Relaxed structures: Ge3Si3N8

In Ge3Si3N8, one N atom in 16 (next to 3 Si) was replaced by C, O or Se. All runs used one cell of 28 atoms, in which the atoms and the lattice relaxed.

C substituting for N (next to 3 Si) in Ge3Si3N8 (R3), 1 in 16, spin-polarized, relaxed in PBEsol (Quantum ESPRESSO):
{"group": "R3", "cell": {"a": 9.465, "c": 11.434}, "sites": [["C", "3a", 0, 0, 0.7235], ["Ge", "9b", 0.0433, 0.2107, 0.4594], ["Ge", "9b", 0.0463, 0.2125, 0.9563], ["N", "3a", 0, 0, 0.2193], ["N", "3a", 0, 0, 0.4787], ["N", "3a", 0, 0, 0.961], ["N", "9b", 0.0109, 0.5404, 0.5051], ["N", "9b", 0.0187, 0.4839, 0.2644], ["N", "9b", 0.022, 0.5467, 0.0054], ["N", "9b", 0.0237, 0.4844, 0.7652], ["Si", "9b", 0.0399, 0.8268, 0.7086], ["Si", "9b", 0.041, 0.8359, 0.2082]]}

O substituting for N (next to 3 Si) in Ge3Si3N8 (R3), 1 in 16, relaxed in PBEsol (Quantum ESPRESSO):
{"group": "R3", "cell": {"a": 9.439, "c": 11.545}, "sites": [["Ge", "9b", 0.0441, 0.2103, 0.4588], ["Ge", "9b", 0.0451, 0.2111, 0.9586], ["N", "3a", 0, 0, 0.2199], ["N", "3a", 0, 0, 0.4747], ["N", "3a", 0, 0, 0.9653], ["N", "9b", 0.0157, 0.543, 0.5051], ["N", "9b", 0.0175, 0.5433, 0.0043], ["N", "9b", 0.0225, 0.4847, 0.7654], ["N", "9b", 0.0228, 0.4846, 0.2656], ["O", "3a", 0, 0, 0.7198], ["Si", "9b", 0.0407, 0.8346, 0.2076], ["Si", "9b", 0.0411, 0.8253, 0.708]]}

Se substituting for N (next to 3 Si) in Ge3Si3N8 (R3), 1 in 16, relaxed in PBEsol (Quantum ESPRESSO):
{"group": "R3", "cell": {"a": 9.643, "c": 11.6}, "sites": [["Ge", "9b", 0.0427, 0.2087, 0.4604], ["Ge", "9b", 0.0529, 0.2108, 0.9561], ["N", "3a", 0, 0, 0.2222], ["N", "3a", 0, 0, 0.4729], ["N", "3a", 0, 0, 0.9831], ["N", "9b", 0.0077, 0.4787, 0.2607], ["N", "9b", 0.0222, 0.482, 0.7656], ["N", "9b", 0.0283, 0.5508, 0.0045], ["N", "9b", 0.1294, 0.7951, 0.8384], ["Se", "3a", 0, 0, 0.7307], ["Si", "9b", 0.0463, 0.845, 0.2072], ["Si", "9b", 0.0486, 0.7925, 0.7043]]}
